Relaxed structures: Ba4Sc3O10

In Ba4Sc3O10, one Ba atom in 8 (12-fold site) was replaced by Sr or La. All runs used one cell of 34 atoms, in which the atoms and the lattice relaxed.

Ba4Sc3O10 (I4/mmm), relaxed in r2SCAN:
{"group": "I4/mmm", "cell": {"a": 4.173, "c": 30.012}, "sites": [["Ba", "4e", 0, 0, 0.298], ["Ba", "4e", 0, 0, 0.4309], ["O", "4c", 0, 0.5, 0], ["O", "4e", 0, 0, 0.0696], ["O", "4e", 0, 0, 0.2099], ["O", "8g", 0, 0.5, 0.1391], ["Sc", "2a", 0, 0, 0], ["Sc", "4e", 0, 0, 0.1392]]}

Ba4Sc3O10 (I4/mmm), relaxed in PBEsol:
{"group": "I4/mmm", "cell": {"a": 4.142, "c": 29.709}, "sites": [["Ba", "4e", 0, 0, 0.298], ["Ba", "4e", 0, 0, 0.4308], ["O", "4c", 0, 0.5, 0], ["O", "4e", 0, 0, 0.0698], ["O", "4e", 0, 0, 0.2105], ["O", "8g", 0, 0.5, 0.1394], ["Sc", "2a", 0, 0, 0], ["Sc", "4e", 0, 0, 0.1396]]}

Ba4Sc3O10 (I4/mmm), relaxed in HSE06:
{"group": "I4/mmm", "cell": {"a": 4.183, "c": 29.776}, "sites": [["Ba", "4e", 0, 0, 0.2984], ["Ba", "4e", 0, 0, 0.4301], ["O", "4c", 0, 0.5, 0], ["O", "4e", 0, 0, 0.0702], ["O", "4e", 0, 0, 0.2102], ["O", "8g", 0, 0.5, 0.1398], ["Sc", "2a", 0, 0, 0], ["Sc", "4e", 0, 0, 0.1396]]}

Sr substituting for Ba (12-fold site) in Ba4Sc3O10 (I4/mmm), 1 in 8, relaxed in r2SCAN:
34
Lattice="-4.1612 4.1612 0 -4.1612 -4.1612 0 2.0806 2.0806 14.9755" pbc="T T T"
Ba -2.081 -2.081 2.054
O -4.161 0 2.071
O 0 0 2.07
Ba -2.081 2.081 2.074
O -4.163 -2.081 4.159
O -6.242 -0.002 4.159
Sc -4.161 0 4.165
O -2.081 0.002 4.159
Sc 0 0 4.163
O -4.159 2.081 4.159
Ba -2.081 -2.081 6.053
Ba -2.081 2.081 6.056
O -4.161 0 6.294
O 0 0 6.291
O -2.081 -2.081 8.704
O -2.081 2.081 8.704
Ba -4.161 0 8.932
Ba 0 0 8.946
Sc -2.081 -2.081 10.826
Sc -2.081 2.081 10.826
O -2.066 0 10.853
O -4.161 2.096 10.853
O 0 2.066 10.853
O -2.096 4.161 10.853
O -2.081 -2.081 12.891
Ba -4.161 0 12.905
Sr 0 0 12.932
O -2.081 2.081 12.891
O -2.059 0 14.925
O -4.161 2.102 14.925
O 0 2.059 14.925
O -2.102 4.161 14.925
Sc -2.081 -2.081 14.959
Sc -2.081 2.081 14.959

Sr substituting for Ba (12-fold site) in Ba4Sc3O10 (I4/mmm), 1 in 8, relaxed in PBEsol:
34
Lattice="-4.1319 4.1319 0 -4.1318 -4.1318 0 2.0659 2.0659 14.8218" pbc="T T T"
Ba -2.066 -2.066 2.036
O -4.132 0 2.056
O 0 0 2.055
Ba -2.066 2.066 2.058
O -4.134 -2.066 4.125
O -6.198 -0.002 4.125
Sc -4.132 0 4.133
O -2.066 0.002 4.125
Sc 0 0 4.132
O -4.129 2.066 4.125
Ba -2.066 -2.066 5.99
Ba -2.066 2.066 5.993
O -4.132 0 6.247
O 0 0 6.244
O -2.066 -2.066 8.595
O -2.066 2.066 8.595
Ba -4.132 0 8.842
Ba 0 0 8.853
Sc -2.066 -2.066 10.702
O -2.052 0 10.73
O -4.132 2.08 10.73
Sc -2.066 2.066 10.702
O 0 2.052 10.73
O -2.08 4.132 10.73
O -2.066 -2.066 12.754
Ba -4.132 0 12.77
Sr 0 0 12.796
O -2.066 2.066 12.754
Sc -2.066 -2.066 14.807
O -2.045 0 14.773
O 0 2.045 14.773
O -4.132 2.087 14.773
Sc -2.066 2.066 14.808
O -2.087 4.132 14.773

Sr substituting for Ba (12-fold site) in Ba4Sc3O10 (I4/mmm), 1 in 8, relaxed in HSE06:
34
Lattice="-4.1723 4.1723 0 -4.1723 -4.1723 0 2.0861 2.0861 14.8547" pbc="T T T"
Ba -2.086 -2.086 2.055
O -4.172 0 2.072
O 0 0 2.071
Ba -2.086 2.086 2.094
O -4.176 -2.086 4.147
O -6.259 -0.004 4.147
Sc -4.172 0 4.143
O -2.086 0.004 4.147
Sc 0 0 4.142
O -4.169 2.086 4.147
Ba -2.086 -2.086 5.992
Ba -2.086 2.086 5.996
O 0 0 6.25
O -4.172 0 6.253
O -2.086 -2.086 8.624
O -2.086 2.086 8.623
Ba -4.172 0 8.869
Ba 0 0 8.882
Sc -2.086 -2.086 10.723
O -2.07 0 10.746
O -4.172 2.102 10.746
Sc -2.086 2.086 10.723
O 0 2.07 10.746
O -2.102 4.172 10.746
O -2.086 -2.086 12.771
Ba -4.172 0 12.782
Sr 0 0 12.781
O -2.086 2.086 12.77
Sc -2.086 -2.086 14.839
O -2.067 0 14.806
O -4.172 2.105 14.806
Sc -2.086 2.086 14.84
O 0 2.067 14.806
O -2.105 4.172 14.806

La substituting for Ba (12-fold site) in Ba4Sc3O10 (I4/mmm), 1 in 8, relaxed in r2SCAN:
34
Lattice="-4.1616 4.1463 -0.0018 -4.1667 -4.1514 -0.0003 2.087 2.073 14.904" pbc="T T T"
O -4.212 2.078 0.141
O -4.236 -0.127 2.045
O 0.036 0.117 2.04
Ba -2.091 -2.069 2.06
Ba -2.124 2.066 2.086
Sc -4.187 -0.005 4.148
O -2.104 -0.001 4.128
Sc -0.022 0.001 4.145
O -4.177 2.071 4.091
O -4.193 -2.078 4.183
O -6.268 -0.003 4.154
Ba -2.098 -2.073 6.036
Ba -2.109 2.069 6.041
O -4.219 -0.015 6.28
O 0.011 0.01 6.269
O -2.05 -1.98 8.706
O -2.141 1.965 8.701
Ba -4.173 0.009 8.902
Ba -0.033 -0.001 8.912
O -2.125 4.153 10.64
Sc -2.093 -2.067 10.801
Sc -2.082 2.062 10.793
O -0.006 2.119 10.785
O -4.172 2.1 10.968
O -1.936 0.002 11.12
O -2.157 2.476 12.84
O -2.348 5.794 12.84
Ba -4.16 -0.019 12.855
La -4.06 4.064 12.888
O -1.911 0.001 14.52
O -4.165 2.118 14.679
Sc -2.084 -2.064 14.881
Sc -2.075 2.054 14.888
O 0.001 2.105 14.886

La substituting for Ba (12-fold site) in Ba4Sc3O10 (I4/mmm), 1 in 8, relaxed in PBEsol:
34
Lattice="-4.1288 4.1139 -0.0006 -4.1397 -4.1247 0.001 2.0692 2.0595 14.7488" pbc="T T T"
O -2.07 0.067 0.028
O -4.192 2.062 0.17
Ba -2.08 -2.054 2.042
O -4.238 -0.165 2.03
O 0.064 0.146 2.023
Ba -2.115 2.047 2.076
O -4.147 2.051 4.04
O -6.227 -0.006 4.134
Sc -4.161 -0.011 4.113
O -2.093 -0.006 4.084
Sc -0.025 0 4.109
O -4.171 -2.068 4.172
Ba -2.085 -2.06 5.973
Ba -2.099 2.049 5.977
O -4.199 -0.014 6.233
O -4.116 4.115 6.221
O -2.017 -1.941 8.604
O -2.148 1.917 8.597
Ba -4.143 0.014 8.804
Ba -0.041 -0.004 8.817
O -2.115 4.123 10.497
O -0.004 2.129 10.632
Sc -2.081 -2.053 10.683
Sc -2.066 2.043 10.672
O -4.139 2.08 10.882
O -1.903 0.002 11.029
Ba -4.132 -0.027 12.72
O -2.106 2.482 12.703
La -4.042 4.003 12.742
O -2.361 5.728 12.703
O -1.88 0.001 14.335
O -4.136 2.094 14.485
Sc -2.076 -2.05 14.724
Sc -2.061 2.035 14.735
